Relaxed structures from a DFT study of Ge on Ca's site in CaF2 (Fm-3m)

They can include metastable forms and reference structures, such as a clean host or a free molecule. Learned potentials proposed many of the starting structures, and made any amorphous part.

A periodic cell (Ca19F40Ge, charge +2), relaxed in r2SCAN:
60
Lattice="-2.7192 5.4383 8.1575 8.1575 5.4383 2.7192 -8.1575 5.4383 -2.7192" pbc="T T T"
F -4.278 4.084 -1.368
F -6.536 7.104 -1.133
Ca -2.832 2.81 -0.047
Ca -5.439 5.543 0.026
Ca -2.756 8.081 0.032
F 1.018 10.033 0.976
F -1.334 9.565 1.226
F -1.374 3.952 1.334
F 1.395 4.277 1.315
F 1.335 7.021 1.31
F -4.072 9.505 1.331
F -4.107 4.097 1.388
F -1.382 6.742 1.411
F -6.841 6.791 1.428
F -4.079 6.792 1.405
Ca 0.088 2.779 2.72
Ca 2.761 5.479 2.695
Ca -5.461 8.152 2.702
Ca -2.781 10.814 2.708
Ca -2.739 5.398 2.76
Ca -0.073 8.102 2.752
F 7.291 6.492 3.763
F 1.33 9.503 3.9
F -1.391 12.225 3.875
F 1.38 6.787 4.044
F 4.218 6.811 4.046
F -1.421 9.486 4.027
F -4.153 12.204 4.03
F -1.345 4.062 4.071
F 1.399 4.104 4.057
F -4.104 6.793 4.117
F -6.844 9.516 4.055
F -4.122 9.508 4.068
F -9.665 9.578 4.052
F -1.375 6.792 4.235
Ca -2.702 13.504 5.329
Ca 0.033 5.389 5.391
Ca -2.793 8.184 5.404
Ca 2.687 8.151 5.402
Ca -0.032 10.845 5.362
Ca -5.501 10.886 5.404
F 1.33 9.524 6.707
F -1.371 12.195 6.704
F 1.205 6.821 6.769
F -1.399 9.386 6.766
F -4.169 9.469 6.764
F -6.715 12.223 6.785
F 1.316 12.234 6.77
F -4.064 12.28 6.776
F -4.006 6.497 6.871
F 4.052 9.482 6.886
F -1.665 6.507 7.262
Ca 2.63 10.886 8.048
Ca -2.739 10.881 8.126
Ca -0.017 13.584 8.052
Ca 0.043 8.225 8.217
F 1.489 9.527 9.498
F 1.389 12.267 9.458
F 4.3 9.596 9.736
Ge 5.288 10.788 10.702

A periodic cell (Ca19F40Ge, charge -2), relaxed in r2SCAN:
60
Lattice="-2.7192 5.4383 8.1575 8.1575 5.4383 2.7192 -8.1575 5.4383 -2.7192" pbc="T T T"
F -6.601 6.958 -1.194
Ca -5.452 5.438 -0.014
Ca -2.75 2.75 0.054
Ca -2.75 8.127 0.053
F -1.376 4.124 1.328
F -1.378 6.752 1.327
F -4.11 4.089 1.361
F 1.324 4.114 1.363
F 4.034 4.105 1.402
F -6.815 6.784 1.43
F -4.109 6.787 1.36
F 1.323 6.763 1.363
F 4.031 6.773 1.402
F -4.168 9.527 1.361
F -1.552 9.358 1.518
F 1.557 9.356 1.525
Ca -0.002 2.667 2.672
Ca -2.718 5.437 2.749
Ca 2.669 5.439 2.722
Ca -5.47 8.176 2.71
Ca -0.002 8.209 2.672
Ca -2.703 10.876 2.706
F -1.336 4.034 3.976
F -4.116 6.833 3.99
F -1.336 6.84 3.976
F -9.279 9.305 3.992
F 1.317 4.072 4.074
F 1.317 6.804 4.074
F 3.989 6.788 4.081
F -6.732 9.532 4.082
F -4.047 9.509 4.064
F -1.343 9.535 4.144
F 1.342 9.53 4.149
F -4.046 12.242 4.064
F -1.342 12.217 4.144
F 6.605 6.956 4.238
Ca -0.05 5.438 5.388
Ca -2.704 8.121 5.406
Ca 2.687 8.138 5.43
Ca -5.383 10.876 5.432
Ca -2.704 13.629 5.404
Ca -0.009 10.876 5.49
F -4.303 7.02 6.712
F -1.115 7.013 6.709
F 4.042 9.48 6.712
F 1.428 6.781 6.801
F -6.714 9.533 6.789
F -4.03 9.544 6.778
F -1.343 9.543 6.835
F 1.377 9.519 6.835
F -6.714 12.219 6.788
F -4.031 12.209 6.777
F -1.343 12.211 6.833
F 1.377 12.233 6.836
Ge -2.708 5.438 7.073
Ca -2.723 10.876 8.143
Ca 2.774 10.876 8.136
Ca 0.043 8.183 8.219
Ca 0.042 13.57 8.218
F 3.86 9.298 9.434

A periodic cell (Ca19F40Ge, charge -4), relaxed in r2SCAN:
60
Lattice="-2.7192 5.4383 8.1575 8.1575 5.4383 2.7192 -8.1575 5.4383 -2.7192" pbc="T T T"
F -5.765 7.769 -0.319
Ca -2.645 2.661 -0.069
Ca -2.807 8.152 -0.078
Ca -5.514 5.489 -0.046
Ge -0.409 0.775 0.712
F -1.397 4.205 1.165
F -4.128 4.031 1.283
F -3.992 6.692 1.255
F -1.295 6.715 1.254
F 1.33 6.808 1.335
F -4.215 9.533 1.291
F 1.232 4.231 1.377
F 3.938 6.744 1.418
F 1.59 9.343 1.462
F -6.77 6.667 1.594
F -1.933 8.911 1.83
Ca -2.659 5.37 2.584
Ca 2.653 5.396 2.703
Ca -5.345 8.089 2.655
Ca -0.02 8.22 2.658
Ca -2.602 10.851 2.655
Ca 0.136 2.668 2.797
F -4.035 6.635 3.852
F -1.334 4.074 4.009
F -1.373 6.744 3.985
F 1.292 6.798 4.013
F -9.381 9.431 3.979
F -3.998 9.453 3.992
F 3.957 6.716 4.057
F -6.701 9.415 4.055
F 1.373 9.471 4.127
F -3.974 12.2 4.062
F 1.342 4.084 4.17
F -1.308 9.489 4.237
F -1.265 12.191 4.289
F 6.272 7.449 4.716
Ca 0.009 5.413 5.424
Ca 2.758 8.1 5.399
Ca -5.34 10.8 5.353
Ca -2.667 13.605 5.435
Ca -2.686 8.096 5.467
Ca 0.035 10.794 5.521
F -4.716 7.406 6.035
F -1.069 6.938 6.571
F -6.719 12.13 6.57
F 1.533 6.644 6.66
F 4.119 9.462 6.709
F -3.927 9.647 6.689
F -4.059 12.236 6.742
F 1.395 9.386 6.824
F -6.684 9.524 6.762
F -1.319 12.226 6.848
F -1.303 9.535 6.878
F 1.369 12.153 6.865
Ca -2.712 10.907 8.109
Ca 2.747 10.836 8.16
Ca 0.057 13.594 8.165
Ca -0.177 8.098 8.305
F 3.968 9.353 9.341
F 1.305 9.549 9.436

A periodic cell (Ca38F78Ge, charge -4), relaxed in r2SCAN:
117
Lattice="-8.1575 5.4383 8.1575 -8.1575 -8.1575 5.4383 8.1575 5.4383 8.1575" pbc="T T T"
F -2.029 -2.052 2.008
Ca -2.638 0 2.668
F -4.092 -4.096 4.077
F -4.088 -1.341 4.091
F -4.079 1.368 4.08
F -1.304 -1.339 4.248
F -1.339 1.326 4.288
F 1.312 1.306 4.309
Ca -2.72 -2.704 5.394
Ca -5.407 0.033 5.44
Ca -2.699 2.691 5.431
Ca 2.719 2.722 5.41
Ca -0.013 -0.018 5.53
Ca -5.6 -5.436 5.553
Ge -8.62 -7.339 6.08
F -4.052 -4.018 6.747
F -6.688 4.009 6.687
F -6.881 -3.839 6.788
F -1.379 -1.389 6.844
F -6.751 -1.278 6.795
F -4.062 -1.346 6.802
F -4.051 1.341 6.812
F -6.787 1.362 6.776
F -4.022 4.053 6.775
F -1.339 4.055 6.8
F 1.31 4.06 6.825
F 3.995 4.07 6.787
F -1.362 1.346 6.907
F 1.37 1.361 6.909
F -5.77 -5.738 7.856
Ca -8.126 -0.002 8.142
Ca -5.443 2.747 8.142
Ca -8.046 -5.401 8.201
Ca -5.428 -2.763 8.154
Ca -0.002 2.7 8.21
Ca 2.642 5.427 8.165
Ca -2.691 -0.036 8.251
F -1.262 -1.454 9.427
F -9.509 -4.074 9.534
F -4.049 -4.05 9.538
F -9.518 -1.414 9.518
F -6.798 -1.375 9.512
F -4.112 -1.379 9.495
F -9.46 1.196 9.45
F -6.778 1.299 9.498
F -4.078 1.36 9.513
F -1.344 1.383 9.541
F -4.008 4.072 9.488
F -1.354 4.095 9.52
F 3.882 4.092 9.457
F -6.793 -4.001 9.619
F 1.354 1.342 9.582
F 1.272 4.078 9.558
F -6.584 3.887 9.66
Ca -5.573 5.549 10.847
Ca -8.176 -2.711 10.885
Ca -10.878 0.022 10.862
Ca -5.421 -0.002 10.878
Ca -2.74 2.733 10.879
Ca 2.734 2.727 10.891
Ca -8.166 2.798 10.852
Ca -0.026 5.49 10.883
Ca -2.715 -2.662 10.95
Ca -0.052 -0.014 11.028
F -2.218 -0.514 11.408
F -12.132 -1.401 12.178
F -9.505 -1.355 12.23
F -6.881 -1.345 12.227
F -9.513 1.353 12.22
F -6.812 1.368 12.214
F -4.122 1.409 12.237
F -1.306 1.614 12.241
F -4.097 4.116 12.224
F -1.385 4.201 12.226
F 1.368 4.166 12.226
F -1.367 6.846 12.216
F 1.366 6.827 12.225
F -4.298 -1.42 12.271
F 1.372 1.477 12.274
F -6.802 4.088 12.303
F -4.048 6.781 12.278
Ca -10.866 -2.737 13.56
Ca -8.182 0.019 13.57
Ca -2.673 0.024 13.554
Ca -5.442 2.746 13.567
Ca -0.007 2.83 13.587
Ca -2.726 5.481 13.604
Ca -0.006 8.217 13.604
F -12.182 -1.45 14.828
F -1.513 9.377 14.772
F -4.224 -1.383 14.931
F -9.534 -1.345 14.943
F -6.871 -1.338 14.948
F -9.534 1.346 14.907
F -6.802 1.349 14.904
F -4.118 1.392 14.945
F -1.393 1.61 14.888
F -4.081 4.095 14.944
F -1.344 6.793 14.944
F -6.78 4.06 14.974
F -1.366 4.178 14.963
F -4.091 6.8 14.974
F -1.878 -0.703 15.56
Ca -10.982 -0.006 16.281
Ca -5.41 -0.007 16.286
Ca -8.149 2.676 16.296
Ca -2.714 2.709 16.3
Ca -2.722 8.219 16.318
Ca -5.447 5.43 16.356
F -9.525 1.342 17.582
F -6.777 1.352 17.605
F -6.79 4.051 17.616
F -4.06 4.08 17.64
F -4.063 1.354 17.666
F -4.093 6.788 17.668
Ca -5.432 2.721 19.039
F -6.542 4.258 20.18

A periodic cell (Ca38F78Ge, charge -4), relaxed in r2SCAN:
117
Lattice="-8.1575 5.4383 8.1575 -8.1575 -8.1575 5.4383 8.1575 5.4383 8.1575" pbc="T T T"
Ge -0.639 -0.379 0.535
Ca -2.745 0.073 2.665
F -4.056 -4.082 4.077
F -4.114 -1.355 4.135
F -1.401 -1.406 4.104
F 1.359 1.308 4.174
F -4.151 1.362 4.167
F -1.327 1.271 4.271
Ca -5.439 -5.446 5.446
Ca -2.73 -2.714 5.421
Ca -2.708 2.696 5.407
Ca 2.695 2.704 5.427
Ca -5.452 0.028 5.476
Ca 0.007 -0.042 5.452
F -6.497 3.864 6.549
F -4.065 -4.065 6.809
F -6.789 -3.991 6.783
F -4.081 -1.365 6.826
F -1.371 -1.363 6.774
F -6.786 -1.339 6.831
F -6.796 1.298 6.844
F -4.059 1.349 6.835
F 1.351 1.342 6.849
F -3.964 4.088 6.816
F -1.359 4.06 6.805
F 1.238 4.052 6.801
F 3.77 4.061 6.83
F -1.359 1.344 6.864
F -6.473 -6.537 7.056
Ca -8.262 -5.609 8.056
Ca -5.454 -2.748 8.174
Ca -8.164 -0.007 8.197
Ca -2.716 -0.02 8.198
Ca -5.439 2.747 8.151
Ca -0.018 2.702 8.179
Ca -2.687 5.441 8.169
Ca 2.658 5.418 8.183
F -1.318 -1.362 9.413
F -9.487 -4.084 9.526
F -6.817 -4.115 9.506
F -4.102 -4.051 9.517
F -9.523 -1.392 9.52
F -6.801 -1.391 9.536
F -4.098 -1.355 9.531
F -9.554 1.347 9.538
F -6.814 1.324 9.523
F -4.085 1.368 9.538
F -1.38 1.373 9.508
F 1.359 1.374 9.532
F -3.985 4.087 9.529
F -1.326 4.092 9.539
F -6.568 3.982 9.643
F 4.006 4.003 9.616
F 1.318 4.077 9.551
Ca -8.195 2.837 10.776
Ca -8.169 -2.756 10.864
Ca -10.876 -0.002 10.857
Ca -5.462 0.023 10.877
Ca 0.004 -0.001 10.909
Ca -2.7 2.72 10.908
Ca 2.715 2.715 10.904
Ca -5.426 5.457 10.881
Ca -0.017 5.494 10.907
Ca -2.777 -2.704 11.051
F -1.794 -0.867 11.828
F -12.156 -1.362 12.244
F -9.518 -1.367 12.221
F -6.902 -1.368 12.232
F -4.341 -1.327 12.23
F -9.516 1.352 12.207
F -6.789 1.368 12.224
F -1.223 1.576 12.151
F 1.359 4.147 12.238
F -4.072 6.81 12.245
F -1.353 6.836 12.247
F -4.049 1.36 12.252
F 1.407 1.444 12.269
F -6.795 4.061 12.28
F -4.063 4.093 12.257
F -1.373 4.186 12.257
F 1.321 6.847 12.284
F -2.701 -2.662 13.61
Ca -8.175 0.021 13.569
Ca -5.42 2.712 13.574
Ca 0.027 2.767 13.589
Ca -2.704 5.497 13.636
Ca -2.789 -0.208 13.693
Ca -0.055 8.254 13.707
F -2.169 8.8 14.193
F -1.29 1.419 14.807
F -9.528 1.371 14.886
F -6.811 1.367 14.907
F -4.138 1.378 14.937
F -6.754 4.078 14.938
F -12.112 -1.357 14.955
F -4.417 -1.405 15.01
F -9.517 -1.332 14.962
F -6.926 -1.33 14.971
F -4.053 4.067 14.955
F -1.356 4.051 14.975
F -1.311 6.658 15.027
F -4.109 6.774 14.967
F -2.363 -0.439 15.909
Ca -2.684 2.609 16.265
Ca -8.138 2.743 16.278
Ca -5.411 5.436 16.326
Ca -2.709 8.301 16.289
Ca -10.855 0.044 16.367
Ca -5.455 0.025 16.359
F -9.438 1.43 17.519
F -6.788 1.424 17.596
F -6.782 4.106 17.601
F -4.041 4.059 17.645
F -4.069 1.373 17.691
F -4.095 6.776 17.688
Ca -5.435 2.743 19.044
F -6.591 4.28 20.207

A periodic cell (Ca19F40Ge, charge -3, atomic moments summing to 0.5 μB), relaxed in r2SCAN:
60
Lattice="-2.7192 5.4383 8.1575 8.1575 5.4383 2.7192 -8.1575 5.4383 -2.7192" pbc="T T T"
F -6.583 6.979 -1.133
Ca -2.705 2.651 -0.012
Ca -5.424 5.401 0
Ca -0.037 5.448 0.049
Ca -2.717 8.175 -0.021
F -4.117 4.01 1.324
F -1.409 4.122 1.309
F -4.105 6.787 1.316
F -1.411 6.756 1.343
F 3.999 4.046 1.367
F 1.284 4.078 1.411
F 1.283 6.734 1.384
F -6.804 6.772 1.432
F 3.98 6.755 1.378
F -4.192 9.49 1.354
F -1.59 9.296 1.574
F 1.573 9.236 1.661
Ca -2.788 5.388 2.661
Ca 2.647 5.387 2.702
Ca -5.473 8.136 2.742
Ca -2.755 10.838 2.724
Ca -0.043 2.71 2.76
Ca -0.06 8.156 2.818
F -9.329 9.288 3.815
F -1.428 4.073 3.983
F -4.158 6.708 3.966
F -1.516 6.698 3.992
F 1.342 6.728 4.025
F 1.283 4.064 4.145
F 3.947 6.734 4.066
F -4.054 9.434 4.095
F -6.737 9.496 4.123
F -1.408 9.6 4.134
F -4.036 12.194 4.079
F 1.366 9.564 4.167
F -1.314 12.22 4.219
F 6.434 7.081 4.445
Ca 2.634 8.108 5.429
Ca -2.729 13.586 5.43
Ca -0.049 5.542 5.518
Ca -2.577 8.124 5.542
Ca -5.365 10.81 5.471
Ca -0.014 10.831 5.511
F -0.225 7.89 5.688
F -4.308 6.963 6.521
F 4.047 9.456 6.723
F -6.713 9.49 6.8
F -4.025 9.523 6.812
F -6.725 12.186 6.79
F -4.062 12.206 6.802
F 1.315 12.234 6.839
F 1.541 6.691 6.866
F 1.414 9.537 6.859
F -1.385 9.646 6.932
F -1.393 12.21 6.871
Ge -2.23 6.056 8.038
Ca -0.005 8.104 8.038
Ca 2.703 10.855 8.164
Ca -0.051 13.611 8.172
F 3.952 9.402 9.368

A periodic cell (Ca19F40Ge, charge -1, atomic moments summing to 0.5 μB), relaxed in r2SCAN:
60
Lattice="-2.7192 5.4383 8.1575 8.1575 5.4383 2.7192 -8.1575 5.4383 -2.7192" pbc="T T T"
F -6.798 6.763 -1.41
Ca -2.768 2.733 -0.054
Ge -0.026 0.073 0.019
Ca -5.448 5.441 -0.024
Ca -2.771 8.166 -0.038
F -1.392 4.035 1.319
F 1.318 4.04 1.34
F -4.111 4.088 1.321
F -1.409 6.719 1.267
F -6.823 6.81 1.317
F -4.117 6.815 1.311
F 1.284 6.751 1.32
F 3.955 6.802 1.341
F -4.22 9.555 1.312
F 1.579 9.321 1.535
F -1.692 9.268 1.587
Ca -0.041 2.7 2.677
Ca -2.742 5.443 2.662
Ca 2.649 5.449 2.677
Ca -5.471 8.171 2.679
Ca -0.041 8.172 2.683
Ca -2.77 10.881 2.71
F -1.397 4.087 4.033
F 1.286 4.077 4.032
F -4.101 6.794 3.971
F -1.4 6.789 3.956
F 1.337 6.82 4.048
F 6.73 6.768 4.016
F -6.803 9.53 4.033
F -4.107 9.522 4.04
F -1.384 12.26 4.043
F 4.041 6.815 4.05
F 1.328 9.549 4.113
F -9.487 9.567 4.054
F -1.375 9.553 4.129
F -4.062 12.271 4.059
Ca -0.012 5.457 5.386
Ca -2.737 8.164 5.402
Ca 2.698 8.171 5.41
Ca -5.43 10.893 5.405
Ca -0.039 10.905 5.423
Ca -2.736 13.662 5.434
F -1.089 7.07 6.5
F -4.354 7.014 6.553
F -6.739 9.547 6.745
F -4.102 12.287 6.749
F 1.442 6.794 6.775
F 1.341 9.528 6.773
F 4.049 9.535 6.761
F -4.061 9.587 6.766
F -1.367 9.615 6.816
F -6.826 12.244 6.756
F -1.389 12.3 6.763
F 1.334 12.254 6.758
Ca -0.006 8.18 8.114
Ca -2.743 10.889 8.118
Ca 2.672 10.901 8.112
Ca -0.017 13.614 8.121
F 1.312 9.54 9.485
F 3.991 9.556 9.48

A periodic cell (Ca19F40Ge, charge -1, atomic moments summing to 0.5 μB), relaxed in r2SCAN:
60
Lattice="-2.7192 5.4383 8.1575 8.1575 5.4383 2.7192 -8.1575 5.4383 -2.7192" pbc="T T T"
F -4.046 6.745 -1.341
F -6.732 6.769 -1.274
Ca -2.701 2.669 0.013
Ca -5.404 5.396 0.032
Ca 0.026 5.401 0.021
Ca -2.716 8.113 0.015
Ge 0.026 10.841 0.045
F -1.346 6.663 1.318
F -4.059 4.034 1.369
F -1.34 3.998 1.374
F 1.367 4.031 1.399
F 4.083 4.052 1.38
F -6.771 6.753 1.407
F -4.064 6.762 1.376
F 1.355 6.75 1.379
F 4.05 6.753 1.389
F -4.177 9.507 1.359
F 1.512 9.403 1.473
F -1.691 9.152 1.712
Ca 0.016 2.662 2.739
Ca -2.697 5.389 2.714
Ca 2.706 5.404 2.732
Ca -5.417 8.124 2.737
Ca 0.01 8.121 2.747
Ca -2.714 10.834 2.761
F -1.359 6.736 3.996
F -1.352 4.038 4.091
F 1.339 4.027 4.1
F -4.061 6.748 4.063
F 1.38 6.762 4.105
F 4.087 6.761 4.101
F 6.782 6.759 4.112
F -9.454 9.47 4.086
F -6.759 9.477 4.1
F -4.056 9.474 4.096
F 1.387 9.484 4.134
F -4.016 12.208 4.107
F -1.323 12.204 4.109
F -1.314 9.507 4.207
Ca 0.033 5.404 5.445
Ca -2.687 8.116 5.45
Ca 2.748 8.112 5.465
Ca -5.384 10.835 5.465
Ca 0.023 10.847 5.49
Ca -2.692 13.579 5.465
F -1.009 7.066 6.505
F -4.184 6.842 6.721
F 1.492 6.737 6.84
F -6.722 9.481 6.812
F -4.029 9.494 6.823
F 1.39 9.472 6.825
F 4.096 9.482 6.796
F -4.046 12.206 6.803
F -1.336 12.236 6.823
F 1.384 12.206 6.831
F -1.327 9.568 6.882
Ca 0.031 8.12 8.186
Ca 2.732 10.843 8.171
Ca 0.027 13.565 8.185
F 4.044 9.458 9.479

A periodic cell (Ca19F40Ge, charge +2), relaxed in HSE06:
60
Lattice="-2.7192 5.4383 8.1575 8.1575 5.4383 2.7192 -8.1575 5.4383 -2.7192" pbc="T T T"
F -4.246 4.083 -1.341
F -4.028 6.789 -1.34
F -6.585 7.132 -1.136
Ca -2.811 2.836 -0.059
Ca -0.031 5.486 0.022
Ca -2.794 8.063 0.046
Ge -0.033 10.46 0.025
Ca -5.449 5.55 0.067
F -1.006 9.23 1.048
F 1.229 10.053 1.23
F -1.384 3.882 1.43
F -4.125 4.13 1.431
F 1.384 4.313 1.363
F -4.111 6.819 1.393
F 3.971 6.79 1.382
F 1.281 7.016 1.359
F -3.968 9.522 1.381
F -1.417 6.672 1.5
F -6.861 6.787 1.46
Ca -5.468 8.137 2.74
Ca 0.097 2.793 2.77
Ca -2.755 5.37 2.808
Ca 2.786 5.465 2.753
Ca -2.835 10.877 2.771
Ca -0.054 8.028 2.861
F 7.212 6.234 3.681
F -1.414 12.255 3.87
F -4.074 6.787 4.02
F -1.452 9.513 3.955
F 1.318 9.476 3.986
F 1.43 4.103 4.106
F 1.416 6.767 4.113
F 4.223 6.853 4.1
F -6.971 9.522 4.099
F -4.209 9.541 4.092
F -4.193 12.203 4.086
F -1.325 4.074 4.248
F -1.363 6.817 4.329
Ca -2.723 13.464 5.338
Ca 0.06 5.441 5.426
Ca -2.876 8.233 5.427
Ca -0.022 10.808 5.392
Ca -5.564 10.902 5.446
Ca 2.691 8.202 5.46
F -4.348 7.133 6.616
F -1.361 12.108 6.7
F 1.157 6.853 6.819
F -1.393 9.318 6.771
F 1.348 9.569 6.769
F -4.163 9.752 6.835
F 1.333 12.257 6.807
F -4.058 12.456 6.841
F 4.064 9.477 6.935
F -1.831 6.224 7.239
F -1.787 14.658 7.166
Ca 2.672 10.988 8.132
Ca 0.016 13.501 8.154
Ca 0.035 8.274 8.259
F 1.466 9.521 9.541
F 4.142 10.055 9.698

A periodic cell (Ca19F40Ge, charge +1, net moment 1 μB), relaxed in HSE06:
60
Lattice="-2.7192 5.4383 8.1575 8.1575 5.4383 2.7192 -8.1575 5.4383 -2.7192" pbc="T T T"
F -6.976 6.638 -1.514
F -4.164 6.806 -1.353
F -4.092 4.066 -1.343
Ca -5.408 5.421 0.029
Ca 0 5.439 0.004
Ca -2.728 8.148 -0.032
Ca -2.71 2.721 0.053
F -1.18 9.726 1.169
F -6.789 6.817 1.28
F 1.339 9.573 1.283
F 1.358 4.011 1.353
F -4.068 4.08 1.369
F -1.357 4.154 1.401
F -4.07 6.792 1.389
F 1.402 6.787 1.365
F -1.348 6.897 1.371
F -3.994 9.504 1.363
Ca 2.749 5.424 2.722
Ca -5.43 8.159 2.717
Ca 0.03 8.159 2.715
Ca -2.725 10.917 2.716
Ca -0.039 2.752 2.752
Ca -2.719 5.463 2.752
F -1.37 9.513 3.992
F 1.362 9.524 4.046
F 1.391 4.094 4.08
F -1.342 6.814 4.106
F 1.363 6.807 4.066
F 4.064 6.795 4.075
F 6.779 6.873 4.138
F -6.881 9.5 4.073
F -4.106 9.525 4.083
F -4.106 12.232 4.081
F -1.375 12.24 4.105
F -1.353 4.079 4.17
F -4.079 6.813 4.166
F -9.697 9.681 4.234
Ca 0.03 5.462 5.415
Ca -2.706 8.18 5.418
Ca 2.718 8.159 5.431
Ge -10.77 10.878 5.436
Ca -5.471 10.851 5.437
Ca 0.004 10.896 5.408
Ca -2.773 13.568 5.432
F 1.337 6.798 6.795
F -4.083 9.42 6.808
F -1.357 9.531 6.758
F 1.355 9.515 6.777
F 4.083 9.517 6.777
F -4.117 12.161 6.802
F 1.366 12.221 6.767
F -1.364 12.304 6.806
F -1.396 6.743 6.866
F -3.897 6.586 6.995
Ca 0.012 8.185 8.127
Ca 2.73 10.833 8.151
Ca 0.045 13.552 8.176
F 4.05 9.443 9.476
F 1.345 9.513 9.502
F 1.456 12.236 9.506

A periodic cell (Ca19F40Ge), relaxed in HSE06:
60
Lattice="-2.7192 5.4383 8.1575 8.1575 5.4383 2.7192 -8.1575 5.4383 -2.7192" pbc="T T T"
F -4.089 4.079 -1.359
F -4.091 6.798 -1.358
F -6.803 6.808 -1.349
Ca -2.736 2.723 0
Ca -5.454 5.438 0
Ca -0.012 5.438 -0.001
Ca -2.736 8.155 0
F -4.093 4.079 1.361
F -1.375 4.079 1.358
F 1.347 4.081 1.359
F 4.068 4.08 1.36
F -6.812 6.799 1.362
F -4.092 6.799 1.361
F -1.374 6.798 1.359
F 1.347 6.795 1.359
F 4.069 6.798 1.36
F -4.089 9.518 1.361
F -1.374 9.518 1.358
F 1.358 9.505 1.372
Ca -0.01 2.721 2.719
Ca -2.734 5.439 2.721
Ca 2.706 5.439 2.72
Ge 8.12 5.443 2.718
Ca -5.453 8.158 2.719
Ca -0.01 8.158 2.719
Ca -2.735 10.877 2.722
F -1.372 4.08 4.075
F 1.349 4.079 4.078
F -4.094 6.8 4.081
F -1.371 6.798 4.077
F 1.35 6.799 4.078
F 4.07 6.799 4.08
F 6.786 6.797 4.076
F -9.52 9.507 4.066
F -6.809 9.517 4.078
F -4.093 9.518 4.079
F -1.374 9.517 4.076
F 1.345 9.518 4.083
F -4.094 12.236 4.079
F -1.374 12.238 4.076
Ca -0.012 5.438 5.438
Ca -2.73 8.158 5.437
Ca 2.705 8.158 5.438
Ca -5.453 10.877 5.438
Ca -0.015 10.877 5.437
Ca -2.731 13.597 5.438
F -4.091 6.795 6.801
F -1.366 6.806 6.788
F 1.347 6.799 6.797
F -4.093 9.515 6.796
F -1.373 9.518 6.797
F 1.345 9.518 6.8
F 4.063 9.517 6.799
F -4.094 12.238 6.797
F -1.374 12.235 6.797
F 1.345 12.236 6.799
Ca -0.016 8.156 8.158
Ca 2.702 10.877 8.154
Ca -0.015 13.598 8.158
F 4.064 9.52 9.517

A periodic cell (Ca19F40Ge, charge -1, net moment 1 μB), relaxed in HSE06:
60
Lattice="-2.7192 5.4383 8.1575 8.1575 5.4383 2.7192 -8.1575 5.4383 -2.7192" pbc="T T T"
F -6.652 6.934 -1.315
Ca -2.748 2.721 -0.058
Ca -2.746 8.129 -0.059
Ca -5.425 5.427 0.016
Ge -0.005 10.86 0.783
F -4.089 4.067 1.33
F -1.372 4.087 1.337
F -4.088 6.784 1.33
F -1.373 6.768 1.338
F 1.322 4.089 1.369
F 4.012 4.075 1.36
F -6.787 6.795 1.378
F 1.323 6.766 1.371
F 4.012 6.773 1.36
F -1.512 9.366 1.403
F 1.49 9.363 1.395
F -4.123 9.512 1.358
Ca -2.718 5.424 2.691
Ca 2.683 5.424 2.719
Ca -5.426 8.147 2.719
Ca -0.017 2.736 2.751
Ca -0.017 8.109 2.755
Ca -2.742 10.865 2.761
F -1.374 4.083 4.037
F -4.068 6.776 4.023
F -1.375 6.765 4.039
F -9.373 9.371 3.97
F 1.337 4.065 4.093
F 1.334 6.782 4.094
F 4.026 6.776 4.076
F 6.629 6.93 4.132
F -6.728 9.505 4.079
F -4.054 9.496 4.081
F -1.363 9.487 4.107
F 1.371 9.49 4.092
F -4.055 12.23 4.08
F -1.363 12.237 4.111
Ca 2.731 8.141 5.438
Ca -5.408 10.863 5.434
Ca -0.003 10.863 5.422
Ca -0.031 5.424 5.483
Ca -2.717 8.099 5.479
Ca -2.716 13.626 5.478
F -4.225 6.912 6.681
F -1.216 6.915 6.691
F 4.089 9.511 6.742
F 1.429 6.783 6.799
F -6.778 9.519 6.772
F -4.063 9.536 6.794
F -1.352 9.542 6.806
F 1.378 9.513 6.783
F -6.77 12.205 6.772
F -4.06 12.19 6.794
F -1.35 12.182 6.808
F 1.379 12.214 6.785
Ca 0.02 8.174 8.107
Ca 0.019 13.552 8.107
Ca -2.722 10.864 8.155
Ca 2.75 10.863 8.181
F 3.933 9.375 9.399

A periodic cell (Ca19F40Ge, charge -2), relaxed in HSE06:
60
Lattice="-2.7192 5.4383 8.1575 8.1575 5.4383 2.7192 -8.1575 5.4383 -2.7192" pbc="T T T"
F -6.747 6.841 -1.259
F -4.067 6.764 -1.334
Ca -2.734 2.683 0.031
Ca -5.453 5.421 0.01
Ca -2.724 8.167 0.001
Ca -0.042 5.439 0.054
F -4.124 4.037 1.341
F -1.404 6.733 1.318
F 1.3 4.047 1.419
F -1.403 4.098 1.368
F 3.997 4.058 1.375
F 1.315 6.744 1.368
F -6.812 6.789 1.417
F -4.117 6.784 1.373
F 4.039 6.77 1.384
F -4.198 9.507 1.358
F 1.527 9.358 1.529
F -1.612 9.278 1.59
Ca -2.778 5.402 2.691
Ca 2.665 5.394 2.716
Ca -2.716 10.866 2.702
Ca -0.035 2.707 2.771
Ca -5.467 8.151 2.756
Ca -0.046 8.18 2.774
F -1.477 6.711 3.946
F 1.373 6.749 4.021
F -9.46 9.468 4.026
F -1.405 4.071 4.079
F 1.29 4.076 4.139
F -4.12 6.77 4.086
F 4.01 6.766 4.083
F -6.791 9.477 4.119
F -4.07 9.477 4.094
F -1.406 9.606 4.134
F 1.356 9.556 4.134
F -4.043 12.215 4.078
F 6.655 6.954 4.237
F -1.339 12.231 4.162
Ca -2.732 13.582 5.441
Ca -0.043 5.562 5.471
Ca -2.576 8.119 5.486
Ca 2.615 8.115 5.458
Ca -5.382 10.805 5.479
Ca -0.025 10.812 5.506
F -0.255 7.868 5.729
F 4.056 9.486 6.722
F -4.159 6.826 6.758
F -6.732 9.496 6.811
F -4.05 9.463 6.826
F -4.07 12.168 6.798
F 1.332 12.217 6.835
F -1.378 12.258 6.84
F 1.505 6.666 6.904
F 1.408 9.543 6.875
F -1.423 9.637 6.946
Ge -2.413 5.75 7.861
Ca -0.029 8.103 8.059
Ca 2.714 10.855 8.182
Ca -0.025 13.587 8.189
F 3.927 9.358 9.339
